Relaxed structures: Ti2MoCN2

In Ti2MoCN2, every Mo atom was replaced by Nb or W. Each began in the structure of Ti2MoCN2, and the atoms and the lattice relaxed within its symmetry.

Ti2MoCN2 (P3m1), unstable to distortion according to a learned potential, relaxed in MS2 (VASP):
{"group": "P3m1", "cell": {"a": 3.016, "c": 7.485}, "sites": [["C", "1a", 0, 0, 0.839], ["Mo", "1c", "2/3", "1/3", 0.6744], ["N", "1b", "1/3", "2/3", 0.4843], ["N", "1c", "2/3", "1/3", 0.169], ["Ti", "1a", 0, 0, 0.3345], ["Ti", "1b", "1/3", "2/3", 0.9989]]}

Ti2NbCN2 (P3m1), relaxed in MS2 (VASP):
{"group": "P3m1", "cell": {"a": 3.053, "c": 7.492}, "sites": [["C", "1a", 0, 0, 0.842], ["N", "1b", "1/3", "2/3", 0.4867], ["N", "1c", "2/3", "1/3", 0.1707], ["Nb", "1c", "2/3", "1/3", 0.669], ["Ti", "1a", 0, 0, 0.3312], ["Ti", "1b", "1/3", "2/3", 0.0005]]}

Ti2WCN2 (P3m1), unstable to distortion according to a learned potential, relaxed in MS2 (VASP):
{"group": "P3m1", "cell": {"a": 3.019, "c": 7.474}, "sites": [["C", "1a", 0, 0, 0.837], ["N", "1b", "1/3", "2/3", 0.4893], ["N", "1c", "2/3", "1/3", 0.169], ["Ti", "1a", 0, 0, 0.3323], ["Ti", "1b", "1/3", "2/3", 0.9993], ["W", "1c", "2/3", "1/3", 0.6732]]}
